Computed properties of Ag2CdGeSe3Te (Amm2)

Ag2CdGeSe3Te was derived from Ag2HgGeSe3Te (Cm) by replacing Hg by Zn, then rearranging the Ge and Zn atoms into a pattern of space group Amm2, then replacing Zn by Cd.

r2SCAN: meta-GGA DFT (VASP), gave the structure
PBEsol: plane-wave DFT (VASP), relaxed for itself
PET-OMAD-S: machine-learned potential, relaxed for itself

Computing times, on virtual CPUs of a shared Intel Xeon server
Method | k-points | One run
r2SCAN (VASP) | 5×5×4 | not given
r2SCAN (GPAW) | 5×5×4 | 9 min on 8 CPUs
PBEsol (VASP) | 5×5×4 | not given
HSE06 (VASP) | 6×6×4 | not given
PET-OMAD-S | n/a | under 1 s on 1 CPU
One run is the wall time to compute the 16-atom cell from scratch, at fixed geometry with those k-points, plus any analysis of its bands, orbitals and charges, which differs between methods. HSE06 (VASP) takes its exact exchange from every second k-point along each axis.

The density of states is a broadened average over interpolated bands, and can be 20% or more from the value at the Fermi level itself.

Method | Formation energy (eV/atom) | Volume per atom (Å³) | Bulk modulus (GPa) | Density of states within 0.4 eV of E_F (states/eV per atom)
r2SCAN | −0.276 | 28.01 | n/a | 0.27
PBEsol | −0.177 | 27.14 | n/a | 0.30
PET-OMAD-S | −0.182 | 27.09 | 47 | n/a

It has no band gap in r2SCAN, and the states at the Fermi level are mainly Se p, Ag d and Te p.

At 0 K, PET-OMAD-S finds no imaginary vibration at the zone centre.

The crystal is orthorhombic (Amm2). Its primitive cell in POSCAR format:
Ag2CdGeSe3Te
1.0
-4.2989 0 6.2496
4.3294 0 6.2285
0 8.3253 0
Ge Cd Se Ag Te
2 2 6 4 2
Direct
0.4954 0.9633 0
0.9784 0.4803 0
0.0176 0.4929 0.5
0.508 0.0025 0.5
0.8489 0.8338 0
0.3837 0.3686 0.5
0.8786 0.3646 0.2342
0.3797 0.8635 0.7658
0.8786 0.3646 0.7658
0.3797 0.8635 0.2342
0.5082 0.493 0.7495
0.0094 0.9943 0.2154
0.5082 0.493 0.2505
0.0094 0.9943 0.7846
0.3616 0.3464 0
0.8969 0.8818 0.5